Relaxed structures: MoTlOCl4

In MoTlOCl4, every Tl atom was replaced by Al, Ga or In. Each began in the structure of MoTlOCl4, and the atoms and the lattice relaxed within its symmetry.

MoTlOCl4 (C2), spin-polarized, relaxed in optPBE-vdW (VASP):
{"group": "C2", "cell": {"a": 12.093, "b": 4.131, "c": 7.493, "beta": 109.87}, "sites": [["Cl", "4c", 0.1389, 0.5169, 0.3462], ["Cl", "4c", 0.1503, 0.5155, 0.7986], ["Mo", "2b", 0, 0.4163, 0.5], ["O", "2b", 0, 0.0036, 0.5], ["Tl", "2a", 0, 0.0017, 0]]}

MoAlOCl4 (C2/m), spin-polarized, unstable to distortion according to a learned potential, relaxed in rVV10 (our DFT code) (doubtful):
{"group": "C2/m", "cell": {"a": 11.852, "b": 3.8, "c": 7.187, "beta": 107.16}, "sites": [["Al", "2a", 0, 0, 0], ["Cl", "4i", 0.1384, 0, 0.8364], ["Cl", "4i", 0.1401, 0, 0.2993], ["Mo", "2c", 0, 0, 0.5], ["O", "2d", 0, 0.5, 0.5]]}

MoInOCl4 (C2), spin-polarized, relaxed in rVV10 (our DFT code):
{"group": "C2", "cell": {"a": 11.811, "b": 4.042, "c": 7.409, "beta": 110.08}, "sites": [["Cl", "4c", 0.1423, 0.5182, 0.3423], ["Cl", "4c", 0.1542, 0.5203, 0.8051], ["In", "2a", 0, 0.983, 0], ["Mo", "2b", 0, 0.4256, 0.5], ["O", "2b", 0, 0.0007, 0.5]]}

MoInOCl4 (C2), spin-polarized, relaxed in optPBE-vdW (VASP):
{"group": "C2", "cell": {"a": 12.126, "b": 4.095, "c": 7.466, "beta": 109.65}, "sites": [["Cl", "4c", 0.1386, 0.5193, 0.3441], ["Cl", "4c", 0.1494, 0.5205, 0.7992], ["In", "2a", 0, 0.9785, 0], ["Mo", "2b", 0, 0.4227, 0.5], ["O", "2b", 0, 0.0057, 0.5]]}

MoAlOCl4 (C2), held on the lattice of MoTlOCl4, spin-polarized, relaxed in r2SCAN+rVV10 (our DFT code):
{"group": "C2", "cell": {"a": 11.802, "b": 4.042, "c": 7.334, "beta": 109.62}, "sites": [["Al", "2a", 0, 0.4689, 0], ["Cl", "4c", 0.1042, 0.7563, 0.855], ["Cl", "4c", 0.1432, 0.2631, 0.2312], ["Mo", "2b", 0, 0.7398, 0.5], ["O", "2b", 0, 0.2391, 0.5]]}

MoAlOCl4 (C2), held on the lattice of MoTlOCl4, spin-polarized, relaxed in rVV10 (our DFT code):
{"group": "C2", "cell": {"a": 11.792, "b": 4.071, "c": 7.434, "beta": 110.07}, "sites": [["Al", "2a", 0, 0.4691, 0], ["Cl", "4c", 0.1051, 0.7568, 0.8557], ["Cl", "4c", 0.1448, 0.2621, 0.2319], ["Mo", "2b", 0, 0.74, 0.5], ["O", "2b", 0, 0.2394, 0.5]]}
